Relaxed structures: HgZnSeTe

In HgZnSeTe, every Zn atom was replaced by Mg or Cd. Each began in the structure of HgZnSeTe, and the atoms and the lattice relaxed within its symmetry.

HgCdSeTe (R3m), held on the lattice of HgZnSeTe, relaxed in PBEsol (VASP):
{"group": "R3m", "cell": {"a": 4.29, "c": 21.342}, "sites": [["Cd", "3a", 0, 0, 0.4946], ["Hg", "3a", 0, 0, 0.0063], ["Se", "3a", 0, 0, 0.1268], ["Te", "3a", 0, 0, 0.6223]]}
